Relaxed structures: Hf3ZrO8

One point defect at a time was put into Hf3ZrO8: O vacancy (site 3 of 6); Hf vacancy (site 2 of 2). The perfect cell has 24 atoms. Its lattice was held, and the atoms relaxed.

A neutral O vacancy (site 3 of 6) in Hf3ZrO8 (Pmm2), 24-atom cell, relaxed in PBEsol:
23
Lattice="-3.5717 0 -5.1687 3.5717 0 -5.1687 0 -7.1423 0" pbc="T T T"
O 0.112 -3.562 -9.301
O 0.044 -0.044 -9.311
Hf -1.786 -3.592 -7.743
Zr -1.786 -0.014 -7.715
O 0.025 -7.094 -6.72
O -0.038 -3.532 -6.727
O 1.786 -1.795 -6.282
O -1.786 -5.356 -6.205
O 1.786 -5.177 -6.118
O -1.786 -1.714 -6.135
Hf -3.558 -5.373 -5.159
Hf -0.014 -5.373 -5.159
Hf 0.018 -1.813 -5.185
Hf 3.553 -1.813 -5.185
O -0.112 -3.562 -4.132
O -0.044 -0.044 -4.142
O -1.786 -5.394 -3.599
O 1.786 -5.362 -3.607
O 1.786 -1.82 -3.641
Zr -1.786 -0.126 -2.66
Hf -1.786 -3.587 -2.593
O -0.025 -7.094 -1.551
O 0.038 -3.532 -1.558

A neutral Hf vacancy (site 2 of 2) in Hf3ZrO8 (Pmm2), 24-atom cell, spin-polarized, relaxed in PBEsol:
{"group": "Amm2", "cell": {"a": 7.142, "b": 7.143, "c": 10.337}, "sites": [["Hf", "2b", 0.5, 0, 0.5057], ["Hf", "8f", 0.2574, 0.2489, 0.7503], ["O", "4c", 0.2284, 0, 0.85], ["O", "4c", 0.2422, 0, 0.1152], ["O", "4c", 0.2427, 0, 0.6053], ["O", "4c", 0.2597, 0, 0.3563], ["O", "4d", 0, 0.2386, 0.1481], ["O", "4d", 0, 0.2402, 0.3963], ["O", "4e", 0.5, 0.2284, 0.6446], ["O", "4e", 0.5, 0.2395, 0.3841], ["Zr", "2a", 0, 0, 0.5015], ["Zr", "2a", 0, 0, 0.9924]]}
